Relaxed structures: SrPdZnSi2

Films of SrPdZnSi2 with (100) faces were cut to different thicknesses. Each has the bulk's composition, and bare surfaces. The in-plane lattice was held at the bulk's, and all atoms relaxed.

The (100) surface of SrPdZnSi2 (I-4m2), 4.3 Å film, relaxed in PBE (Quantum ESPRESSO):
10
Lattice="10.3432 0 0 0 4.2588 0 0 0 15.1327" pbc="T T F"
Zn 8.24 0 6.057
Si 9.466 2.129 6.094
Sr 4.581 2.129 6.405
Si 1.283 2.129 7.008
Pd 7.46 2.129 7.521
Pd 2.288 0 7.611
Si 6.455 0 8.125
Sr 9.752 0 8.728
Si 4.294 0 9.039
Zn 3.069 2.129 9.076

The (100) surface of SrPdZnSi2 (I-4m2), 6.4 Å film, relaxed in PBE (Quantum ESPRESSO):
15
Lattice="10.3432 0 0 0 4.2588 0 0 0 17.2655" pbc="T T F"
Si 1.204 2.129 6.327
Si 9.167 2.129 6.432
Sr 5.096 2.129 6.46
Zn 7.972 0 6.558
Pd 2.411 0 6.757
Si 3.983 0 8.633
Si 6.433 0 8.633
Sr 10.34 0 8.633
Zn 2.587 2.129 8.633
Pd 7.703 2.129 8.633
Pd 2.411 0 10.509
Zn 7.972 0 10.708
Sr 5.096 2.129 10.805
Si 9.167 2.129 10.834
Si 1.204 2.129 10.939

The (100) surface of SrPdZnSi2 (I-4m2), 8.5 Å film, relaxed in PBE (Quantum ESPRESSO):
20
Lattice="10.3432 0 0 0 4.2588 0 0 0 19.3982" pbc="T T F"
Si 1.206 2.129 6.378
Sr 5.098 2.129 6.41
Zn 7.972 0 6.464
Si 9.147 2.129 6.508
Pd 2.392 0 6.74
Si 6.431 0 8.486
Si 3.991 0 8.571
Zn 2.574 2.129 8.628
Sr 10.327 0 8.69
Pd 7.751 2.129 8.741
Pd 2.579 0 10.657
Sr 5.156 2.129 10.708
Zn 7.746 0 10.77
Si 9.162 2.129 10.827
Si 1.26 2.129 10.912
Pd 7.564 2.129 12.659
Si 3.975 0 12.89
Zn 2.8 2.129 12.934
Si 6.377 0 13.021
Sr 10.269 0 12.989
